Relaxed structures: Hf3S4Se2

Biaxial strain was applied to Hf3S4Se2 in the (0001) plane. Positive strain is tensile. Indices refer to the conventional cell of the ordered crystal (P-3m1). The atoms and the rest of the lattice relaxed, so that the only stress is the imposed one.

Hf3S4Se2 (P-3m1), +0.5% biaxial strain in the (0001) plane, relaxed in PBE+D3(BJ) (VASP):
{"group": "P-3m1", "cell": {"a": 3.655, "c": 17.56}, "sites": [["Hf", "1a", 0, 0, 0], ["Hf", "2c", 0, 0, 0.324], ["S", "2d", "1/3", "2/3", 0.2442], ["S", "2d", "1/3", "2/3", 0.9187], ["Se", "2d", "1/3", "2/3", 0.583]]}

Hf3S4Se2 (P-3m1), +1% biaxial strain in the (0001) plane, relaxed in PBE+D3(BJ) (VASP):
{"group": "P-3m1", "cell": {"a": 3.674, "c": 17.523}, "sites": [["Hf", "1a", 0, 0, 0], ["Hf", "2c", 0, 0, 0.324], ["S", "2d", "1/3", "2/3", 0.2445], ["S", "2d", "1/3", "2/3", 0.919], ["Se", "2d", "1/3", "2/3", 0.5833]]}

Hf3S4Se2 (P-3m1), +1.5% biaxial strain in the (0001) plane, relaxed in PBE+D3(BJ) (VASP):
{"group": "P-3m1", "cell": {"a": 3.692, "c": 17.486}, "sites": [["Hf", "1a", 0, 0, 0], ["Hf", "2c", 0, 0, 0.3239], ["S", "2d", "1/3", "2/3", 0.2448], ["S", "2d", "1/3", "2/3", 0.9193], ["Se", "2d", "1/3", "2/3", 0.5835]]}

Hf3S4Se2 (P-3m1), +1.5% biaxial strain in the (0001) plane, other dimensions held, relaxed in PBE+D3(BJ) (VASP):
{"group": "P-3m1", "cell": {"a": 3.692, "c": 17.559}, "sites": [["Hf", "1a", 0, 0, 0], ["Hf", "2c", 0, 0, 0.324], ["S", "2d", "1/3", "2/3", 0.2451], ["S", "2d", "1/3", "2/3", 0.9196], ["Se", "2d", "1/3", "2/3", 0.5838]]}
